Relaxed structures: BaZnGe

The outermost plane of Ba on both faces of a (11-20) film of BaZnGe was replaced by Ca, Sr or La. The film has 24 atoms in its cell. They relaxed, at the in-plane lattice that an earlier step gave it.

A (11-20) film of BaZnGe, about 9 Å thick, relaxed in PBEsol (Quantum ESPRESSO):
24
Lattice="9.6775 0 0 0 7.586 0 0 0 19.564" pbc="T T F"
Ba 0 3.793 6.366
Ba 4.839 3.793 6.366
Ge 2.419 1.484 6.505
Ge 7.258 6.102 6.505
Zn 7.258 0.881 6.829
Zn 2.419 6.705 6.829
Ge 7.258 2.584 8.585
Ge 2.419 5.002 8.585
Zn 2.419 2.491 8.723
Zn 7.258 5.095 8.723
Ba 0 0 8.798
Ba 4.839 0 8.798
Zn 7.258 1.302 10.841
Ba 0 3.793 10.766
Ba 4.839 3.793 10.766
Zn 2.419 6.284 10.841
Ge 2.419 1.209 10.979
Ge 7.258 6.377 10.979
Zn 2.419 2.912 12.735
Zn 7.258 4.674 12.735
Ge 7.258 2.309 13.059
Ge 2.419 5.277 13.059
Ba 0 0 13.198
Ba 4.839 0 13.198

A (11-20) film of BaZnGe, about 9 Å thick, with Ca for the outermost Ba, relaxed in PBEsol (Quantum ESPRESSO):
24
Lattice="9.6775 0 0 0 7.586 0 0 0 19.8529" pbc="T T F"
Ge 2.419 1.706 6.666
Ge 7.258 5.88 6.666
Zn 7.258 0.729 6.903
Ca 0 3.793 6.944
Ca 4.839 3.793 6.944
Zn 2.419 6.857 6.903
Ge 7.258 2.501 8.671
Ge 2.419 5.085 8.671
Ba 0 0 8.877
Ba 4.839 0 8.877
Zn 2.419 2.548 8.931
Zn 7.258 5.038 8.931
Zn 7.258 1.245 10.922
Zn 2.419 6.341 10.922
Ba 0 3.793 10.976
Ba 4.839 3.793 10.976
Ge 2.419 1.292 11.182
Ge 7.258 6.294 11.182
Ca 0 0 12.909
Ca 4.839 0 12.909
Zn 2.419 3.064 12.95
Zn 7.258 4.522 12.95
Ge 7.258 2.087 13.187
Ge 2.419 5.499 13.187

A (11-20) film of BaZnGe, about 9 Å thick, with Sr for the outermost Ba, relaxed in PBEsol (Quantum ESPRESSO):
24
Lattice="9.6775 0 0 0 7.586 0 0 0 19.8529" pbc="T T F"
Ge 2.419 1.587 6.652
Sr 0 3.793 6.736
Sr 4.839 3.793 6.736
Ge 7.258 5.999 6.652
Zn 7.258 0.814 6.931
Zn 2.419 6.772 6.931
Ge 7.258 2.534 8.711
Ge 2.419 5.052 8.711
Ba 0 0 8.903
Ba 4.839 0 8.903
Zn 2.419 2.526 8.891
Zn 7.258 5.06 8.891
Zn 7.258 1.267 10.962
Ba 0 3.793 10.95
Ba 4.839 3.793 10.95
Zn 2.419 6.319 10.962
Ge 2.419 1.259 11.142
Ge 7.258 6.327 11.142
Zn 2.419 2.979 12.922
Zn 7.258 4.607 12.922
Sr 0 0 13.117
Sr 4.839 0 13.117
Ge 7.258 2.206 13.2
Ge 2.419 5.38 13.2

A (11-20) film of BaZnGe, about 9 Å thick, with La for the outermost Ba, relaxed in PBEsol (Quantum ESPRESSO):
24
Lattice="9.6775 0 0 0 7.586 0 0 0 19.8529" pbc="T T F"
Ge 2.419 1.702 6.682
Ge 7.258 5.884 6.682
Zn 7.258 0.734 6.86
Zn 2.419 6.852 6.86
La 0 3.793 6.98
La 4.839 3.793 6.98
Ge 7.258 2.539 8.634
Ge 2.419 5.047 8.634
Ba 0 0 8.874
Ba 4.839 0 8.874
Zn 2.419 2.509 8.981
Zn 7.258 5.077 8.981
Zn 7.258 1.284 10.871
Zn 2.419 6.302 10.871
Ba 0 3.793 10.979
Ba 4.839 3.793 10.979
Ge 2.419 1.254 11.219
Ge 7.258 6.332 11.219
La 0 0 12.873
La 4.839 0 12.873
Zn 2.419 3.059 12.993
Zn 7.258 4.527 12.993
Ge 7.258 2.091 13.171
Ge 2.419 5.495 13.171
